Relaxed structures: GaAlN2

Biaxial strain was applied to GaAlN2 in the (0001) plane. Positive strain is tensile. The atoms and the rest of the lattice relaxed, so that the only stress is the imposed one.

GaAlN2 (P3m1), relaxed in PBE (VASP):
{"group": "P3m1", "cell": {"a": 3.172, "c": 20.561}, "sites": [["Al", "1a", 0, 0, 0.1218], ["Al", "1c", "2/3", "1/3", 0.0004], ["Al", "1c", "2/3", "1/3", 0.5001], ["Al", "1c", "2/3", "1/3", 0.7502], ["Ga", "1a", 0, 0, 0.3755], ["Ga", "1a", 0, 0, 0.6257], ["Ga", "1a", 0, 0, 0.8757], ["Ga", "1c", "2/3", "1/3", 0.2471], ["N", "1a", 0, 0, 0.2145], ["N", "1a", 0, 0, 0.4721], ["N", "1a", 0, 0, 0.7222], ["N", "1a", 0, 0, 0.9722], ["N", "1c", "2/3", "1/3", 0.0932], ["N", "1c", "2/3", "1/3", 0.3433], ["N", "1c", "2/3", "1/3", 0.5929], ["N", "1c", "2/3", "1/3", 0.843]]}

GaAlN2 (P3m1), -1.2% biaxial strain in the (0001) plane, relaxed in PBE (VASP):
{"group": "P3m1", "cell": {"a": 3.134, "c": 20.678}, "sites": [["Al", "1a", 0, 0, 0.1221], ["Al", "1c", "2/3", "1/3", 0.0007], ["Al", "1c", "2/3", "1/3", 0.5004], ["Al", "1c", "2/3", "1/3", 0.7505], ["Ga", "1a", 0, 0, 0.3759], ["Ga", "1a", 0, 0, 0.6261], ["Ga", "1a", 0, 0, 0.8761], ["Ga", "1c", "2/3", "1/3", 0.2475], ["N", "1a", 0, 0, 0.2142], ["N", "1a", 0, 0, 0.4717], ["N", "1a", 0, 0, 0.7218], ["N", "1a", 0, 0, 0.9719], ["N", "1c", "2/3", "1/3", 0.0929], ["N", "1c", "2/3", "1/3", 0.3429], ["N", "1c", "2/3", "1/3", 0.5925], ["N", "1c", "2/3", "1/3", 0.8426]]}

GaAlN2 (P3m1), -2.4% biaxial strain in the (0001) plane, relaxed in PBE (VASP):
{"group": "P3m1", "cell": {"a": 3.096, "c": 20.793}, "sites": [["Al", "1a", 0, 0, 0.1225], ["Al", "1c", "2/3", "1/3", 0.001], ["Al", "1c", "2/3", "1/3", 0.5008], ["Al", "1c", "2/3", "1/3", 0.7509], ["Ga", "1a", 0, 0, 0.3763], ["Ga", "1a", 0, 0, 0.6265], ["Ga", "1a", 0, 0, 0.8765], ["Ga", "1c", "2/3", "1/3", 0.248], ["N", "1a", 0, 0, 0.2138], ["N", "1a", 0, 0, 0.4713], ["N", "1a", 0, 0, 0.7214], ["N", "1a", 0, 0, 0.9715], ["N", "1c", "2/3", "1/3", 0.0925], ["N", "1c", "2/3", "1/3", 0.3425], ["N", "1c", "2/3", "1/3", 0.5921], ["N", "1c", "2/3", "1/3", 0.8422]]}

GaAlN2 (P3m1), -3.6% biaxial strain in the (0001) plane, relaxed in PBE (VASP):
{"group": "P3m1", "cell": {"a": 3.058, "c": 20.909}, "sites": [["Al", "1a", 0, 0, 0.1229], ["Al", "1c", "2/3", "1/3", 0.0014], ["Al", "1c", "2/3", "1/3", 0.5011], ["Al", "1c", "2/3", "1/3", 0.7512], ["Ga", "1a", 0, 0, 0.3768], ["Ga", "1a", 0, 0, 0.6269], ["Ga", "1a", 0, 0, 0.877], ["Ga", "1c", "2/3", "1/3", 0.2485], ["N", "1a", 0, 0, 0.2134], ["N", "1a", 0, 0, 0.471], ["N", "1a", 0, 0, 0.721], ["N", "1a", 0, 0, 0.9711], ["N", "1c", "2/3", "1/3", 0.0921], ["N", "1c", "2/3", "1/3", 0.3421], ["N", "1c", "2/3", "1/3", 0.5917], ["N", "1c", "2/3", "1/3", 0.8418]]}

GaAlN2 (P3m1), -3.6% biaxial strain in the (0001) plane, other dimensions held, relaxed in PBE (VASP):
{"group": "P3m1", "cell": {"a": 3.058, "c": 20.561}, "sites": [["Al", "1a", 0, 0, 0.1225], ["Al", "1c", "2/3", "1/3", 0.0011], ["Al", "1c", "2/3", "1/3", 0.5008], ["Al", "1c", "2/3", "1/3", 0.7509], ["Ga", "1a", 0, 0, 0.3765], ["Ga", "1a", 0, 0, 0.6266], ["Ga", "1a", 0, 0, 0.8767], ["Ga", "1c", "2/3", "1/3", 0.2481], ["N", "1a", 0, 0, 0.2137], ["N", "1a", 0, 0, 0.4712], ["N", "1a", 0, 0, 0.7213], ["N", "1a", 0, 0, 0.9714], ["N", "1c", "2/3", "1/3", 0.0924], ["N", "1c", "2/3", "1/3", 0.3424], ["N", "1c", "2/3", "1/3", 0.592], ["N", "1c", "2/3", "1/3", 0.8421]]}
